Crystal record: Li8Eu7Sn10 (Cmmm)

The starting structure is that of Li8Nd7Ge10 (Cmmm), with Nd replaced by Eu, and Ge replaced by Sn.

Method
VASP relaxed the atoms and the lattice in PBE+U, with PBE PAW potentials (Li_sv, Sn_d, Eu), a 520 eV cutoff, Gaussian smearing of 0.1 eV, U = 6 eV on Eu f and 6×4×4 k-points along the computed cell's own vectors. The spins are collinear and spin–orbit coupling is left out, so no moment has an orbital part. An atom's moment is the part within a sphere round it, so the atoms' moments needn't add up to the cell's. In a test, a search of spin orders like the one below ended with antiparallel spins for three in four known antiferromagnets, and with parallel ones for seven in eight ferromagnets.

Computing times, on virtual CPUs of a shared Intel Xeon server
Method | k-points | Work | Runs | Total CPU time
PBE+U (VASP) | 6×4×4 | 1 cell of 25 atoms, relaxed | 4 | 160 h
A total includes any relaxation, mostly from another method's geometry, and further runs for band edges, spin states, other properties or references, whose cells and meshes can differ.

The PBE+U formation energy is against the pure elements, each relaxed by the same method, and has no fitted corrections. In a test on known compounds, such values lay typically 0.05 eV per atom from measured enthalpies, and over 0.18 in one case of ten. It doesn't show whether the crystal is stable against other compounds.

Results
Net spin moment of the 25-atom cell: PBE+U gives 50.44 μB
Formation energy: PBE+U gives −0.522 eV/atom
Volume: PBE+U gives 27.12 Å³ per atom

In PBE+U the state given has parallel spins, and no gap or one of under 0.1 eV. Its spins started with sizes of 7 μB on Eu. The crystal was first relaxed from a start with parallel spins, and one other pattern of signs was then tried at that geometry. The first state is the one given. The other had antiparallel spins that don't cancel, with a net moment of 7.26 μB for this cell, and lay within 1 meV per atom of Eu of it, above or below. So small a difference leaves the true order open. The relaxation kept the symmetry of the atoms and their starting spins. Any distortions of under 0.02 Å were then averaged out.

Structure
The crystal is orthorhombic, Cmmm (No. 65), with a = 7.607 Å, b = 36.747 Å, c = 4.850 Å. These and the sites are of the conventional cell, and the computed one has 25 atoms.

Element | Site | Position | Spin moment in PBE+U (μB)
Li | 8q | 0.1898, 0.0752, 1/2 | 0.00
Li | 8p | 0.3124, 0.1408, 0 | 0.00
Sn | 8p | 0.1879, 0.2133, 0 | −0.01
Sn | 4j | 0, 0.3747, 1/2 | 0.04
Sn | 4i | 0, 0.0919, 0 | 0.00
Sn | 4h | 0.3128, 0, 1/2 | 0.02
Eu | 4j | 0, 0.1587, 1/2 | 6.75
Eu | 4j | 0, 0.2801, 1/2 | 6.75
Eu | 4i | 0, 0.4428, 0 | 6.75
Eu | 2a | 0, 0, 0 | 6.74